Relaxed structures: Rh

One point defect at a time was put into pure Rh: Rh vacancy; Rh interstitial. The perfect cell has 36 atoms. Its lattice was held, and the atoms relaxed.

Rh (P63/mmc), relaxed in PBEsol (GPAW):
{"group": "P6_3/mmc", "cell": {"a": 2.696, "c": 4.344}, "sites": [["Rh", "2d", "1/3", "2/3", 0.75]]}

A neutral Rh vacancy in Rh (P63/mmc), 36-atom cell, relaxed in PBEsol (GPAW):
{"group": "P-6m2", "cell": {"a": 8.088, "c": 8.688}, "sites": [["Rh", "1b", 0, 0, 0.5], ["Rh", "1c", "1/3", "2/3", 0], ["Rh", "1d", "1/3", "2/3", 0.5], ["Rh", "1e", "2/3", "1/3", 0], ["Rh", "1f", "2/3", "1/3", 0.5], ["Rh", "6l", 0.3297, 0.0007, 0], ["Rh", "6m", 0.0005, 0.3329, 0.5], ["Rh", "6n", 0.1087, 0.2174, 0.2453], ["Rh", "6n", 0.1118, 0.5559, 0.2489], ["Rh", "6n", 0.4432, 0.2216, 0.2489]]}

A neutral Rh interstitial in Rh (P63/mmc), 36-atom cell, relaxed in PBEsol (GPAW):
37
Lattice="8.0875 0 0 -4.0438 7.004 0 0 0 8.6877" pbc="T T T"
Rh 4.618 1.74 0.317
Rh 0.163 1.525 0.881
Rh -1.321 4.003 1.043
Rh 1.348 3.894 1.086
Rh 4.017 4.003 1.129
Rh -2.696 6.227 1.086
Rh 0.021 6.291 1.064
Rh 2.675 6.291 1.108
Rh 2.533 1.525 1.29
Rh 6.165 1.74 1.854
Rh -0.02 3.067 3.222
Rh 1.358 5.388 3.211
Rh -1.341 5.492 3.207
Rh 1.251 0.742 3.309
Rh 4.086 0.783 3.268
Rh 2.688 3.122 3.272
Rh 4.018 5.433 3.3
Rh 5.303 3.311 3.384
Rh 6.804 0.517 3.642
Rh 2.677 1.559 5.346
Rh 0.033 6.079 5.264
Rh 5.392 1.628 5.43
Rh 1.348 3.829 5.43
Rh -1.292 3.884 5.373
Rh -2.696 6.179 5.43
Rh 0.018 1.559 5.514
Rh 3.988 3.884 5.486
Rh 2.663 6.079 5.596
Rh 3.98 0.517 7.218
Rh 5.48 3.311 7.475
Rh 1.445 0.742 7.551
Rh 6.697 0.783 7.592
Rh 0.008 3.122 7.587
Rh 2.716 3.067 7.638
Rh -1.323 5.433 7.559
Rh 1.338 5.388 7.648
Rh 4.037 5.492 7.653
